Relaxed structures: CaNiGa4

In CaNiGa4, one Ni atom in 4 was replaced by Pt or Au. All runs used one cell of 24 atoms, in which the atoms and the lattice relaxed.

CaNiGa4 (Pmma), relaxed in HSE06:
{"group": "Pmma", "cell": {"a": 7.614, "b": 3.971, "c": 6.929}, "sites": [["Ca", "2e", 0.25, 0, 0.3904], ["Ga", "2a", 0, 0, 0], ["Ga", "2f", 0.25, 0.5, 0.0589], ["Ga", "4j", 0.0675, 0.5, 0.6971], ["Ni", "2e", 0.25, 0, 0.8154]]}

CaNiGa4 (Pmma), relaxed in HISS:
{"group": "Pmma", "cell": {"a": 7.57, "b": 3.953, "c": 6.878}, "sites": [["Ca", "2e", 0.25, 0, 0.3909], ["Ga", "2a", 0, 0, 0], ["Ga", "2f", 0.25, 0.5, 0.0588], ["Ga", "4j", 0.0676, 0.5, 0.6984], ["Ni", "2e", 0.25, 0, 0.8163]]}

Pt substituting for Ni in CaNiGa4 (Pmma), 1 in 4, relaxed in r2SCAN:
{"group": "Fmm2", "cell": {"a": 8.011, "b": 15.197, "c": 13.851}, "sites": [["Ca", "4a", 0, 0, 0.1832], ["Ca", "4a", 0, 0, 0.684], ["Ca", "8c", 0, 0.2456, 0.5681], ["Ga", "8b", 0.25, 0.25, 0.4038], ["Ga", "8c", 0, 0.1252, 0.8767], ["Ga", "8c", 0, 0.1292, 0.3683], ["Ga", "8d", 0.2452, 0, 0.8456], ["Ga", "16e", 0.2397, 0.0931, 0.0302], ["Ga", "16e", 0.2485, 0.1594, 0.2221], ["Ni", "4a", 0, 0, 0.9696], ["Ni", "8c", 0, 0.2461, 0.7788], ["Pt", "4a", 0, 0, 0.4712]]}

Pt substituting for Ni in CaNiGa4 (Pmma), 1 in 4, relaxed in PBEsol:
{"group": "Fmm2", "cell": {"a": 7.95, "b": 15.137, "c": 13.782}, "sites": [["Ca", "4a", 0, 0, 0.4337], ["Ca", "4a", 0, 0, 0.935], ["Ca", "8c", 0, 0.2452, 0.8174], ["Ga", "8b", 0.25, 0.25, 0.1537], ["Ga", "8c", 0, 0.1253, 0.1264], ["Ga", "8c", 0, 0.1292, 0.6186], ["Ga", "8d", 0.2456, 0, 0.0958], ["Ga", "16e", 0.239, 0.0938, 0.2814], ["Ga", "16e", 0.2482, 0.1587, 0.4709], ["Ni", "4a", 0, 0, 0.2208], ["Ni", "8c", 0, 0.2463, 0.027], ["Pt", "4a", 0, 0, 0.7232]]}

Pt substituting for Ni in CaNiGa4 (Pmma), 1 in 4, relaxed in HSE06:
{"group": "Fmm2", "cell": {"a": 8.032, "b": 15.276, "c": 13.903}, "sites": [["Ca", "4a", 0, 0, 0.182], ["Ca", "4a", 0, 0, 0.6827], ["Ca", "8c", 0, 0.2464, 0.5696], ["Ga", "8b", 0.25, 0.25, 0.4046], ["Ga", "8c", 0, 0.1251, 0.8763], ["Ga", "8c", 0, 0.1297, 0.3689], ["Ga", "8d", 0.2454, 0, 0.8452], ["Ga", "16e", 0.2404, 0.0933, 0.0294], ["Ga", "16e", 0.2487, 0.1588, 0.2228], ["Ni", "4a", 0, 0, 0.9688], ["Ni", "8c", 0, 0.2463, 0.7794], ["Pt", "4a", 0, 0, 0.4699]]}

Pt substituting for Ni in CaNiGa4 (Pmma), 1 in 4, relaxed in HISS:
{"group": "Fmm2", "cell": {"a": 8.002, "b": 15.193, "c": 13.788}, "sites": [["Ca", "4a", 0, 0, 0.182], ["Ca", "4a", 0, 0, 0.6829], ["Ca", "8c", 0, 0.2466, 0.5696], ["Ga", "8b", 0.25, 0.25, 0.4044], ["Ga", "8c", 0, 0.1251, 0.8765], ["Ga", "8c", 0, 0.1299, 0.3685], ["Ga", "8d", 0.2452, 0, 0.8454], ["Ga", "16e", 0.2407, 0.0932, 0.0291], ["Ga", "16e", 0.2488, 0.1589, 0.2231], ["Ni", "4a", 0, 0, 0.9686], ["Ni", "8c", 0, 0.2461, 0.7798], ["Pt", "4a", 0, 0, 0.4692]]}

Au substituting for Ni in CaNiGa4 (Pmma), 1 in 4, relaxed in r2SCAN:
{"group": "Fmm2", "cell": {"a": 8.015, "b": 15.178, "c": 14.13}, "sites": [["Au", "4a", 0, 0, 0.7332], ["Ca", "4a", 0, 0, 0.4325], ["Ca", "4a", 0, 0, 0.9379], ["Ca", "8c", 0, 0.24, 0.8181], ["Ga", "8b", 0.25, 0.25, 0.1529], ["Ga", "8c", 0, 0.1256, 0.6146], ["Ga", "8c", 0, 0.1266, 0.1261], ["Ga", "8d", 0.2462, 0, 0.0949], ["Ga", "16e", 0.2293, 0.095, 0.2797], ["Ga", "16e", 0.2477, 0.16, 0.4727], ["Ni", "4a", 0, 0, 0.2158], ["Ni", "8c", 0, 0.2464, 0.0287]]}

Au substituting for Ni in CaNiGa4 (Pmma), 1 in 4, relaxed in PBEsol:
{"group": "Fmm2", "cell": {"a": 7.961, "b": 15.101, "c": 14.046}, "sites": [["Au", "4a", 0, 0, 0.7354], ["Ca", "4a", 0, 0, 0.4335], ["Ca", "4a", 0, 0, 0.9393], ["Ca", "8c", 0, 0.2395, 0.8172], ["Ga", "8b", 0.25, 0.25, 0.1527], ["Ga", "8c", 0, 0.1256, 0.6155], ["Ga", "8c", 0, 0.1267, 0.1256], ["Ga", "8d", 0.2467, 0, 0.0954], ["Ga", "16e", 0.2284, 0.0959, 0.2811], ["Ga", "16e", 0.2475, 0.1593, 0.4711], ["Ni", "4a", 0, 0, 0.217], ["Ni", "8c", 0, 0.2467, 0.0265]]}

Au substituting for Ni in CaNiGa4 (Pmma), 1 in 4, relaxed in HSE06:
{"group": "Fmm2", "cell": {"a": 8.036, "b": 15.275, "c": 14.217}, "sites": [["Au", "4a", 0, 0, 0.7312], ["Ca", "4a", 0, 0, 0.4316], ["Ca", "4a", 0, 0, 0.9358], ["Ca", "8c", 0, 0.2401, 0.82], ["Ga", "8b", 0.25, 0.25, 0.1539], ["Ga", "8c", 0, 0.1265, 0.1254], ["Ga", "8c", 0, 0.1266, 0.6156], ["Ga", "8d", 0.2456, 0, 0.0944], ["Ga", "16e", 0.229, 0.0953, 0.2788], ["Ga", "16e", 0.2477, 0.1594, 0.4737], ["Ni", "4a", 0, 0, 0.2145], ["Ni", "8c", 0, 0.2465, 0.0292]]}

Au substituting for Ni in CaNiGa4 (Pmma), 1 in 4, relaxed in HISS:
{"group": "Fmm2", "cell": {"a": 8.006, "b": 15.205, "c": 14.116}, "sites": [["Au", "4a", 0, 0, 0.7291], ["Ca", "4a", 0, 0, 0.4314], ["Ca", "4a", 0, 0, 0.9352], ["Ca", "8c", 0, 0.2404, 0.8205], ["Ga", "8b", 0.25, 0.25, 0.154], ["Ga", "8c", 0, 0.1265, 0.1256], ["Ga", "8c", 0, 0.1272, 0.6154], ["Ga", "8d", 0.2449, 0, 0.0944], ["Ga", "16e", 0.2295, 0.0951, 0.2781], ["Ga", "16e", 0.2477, 0.1595, 0.4746], ["Ni", "4a", 0, 0, 0.2141], ["Ni", "8c", 0, 0.2463, 0.0298]]}
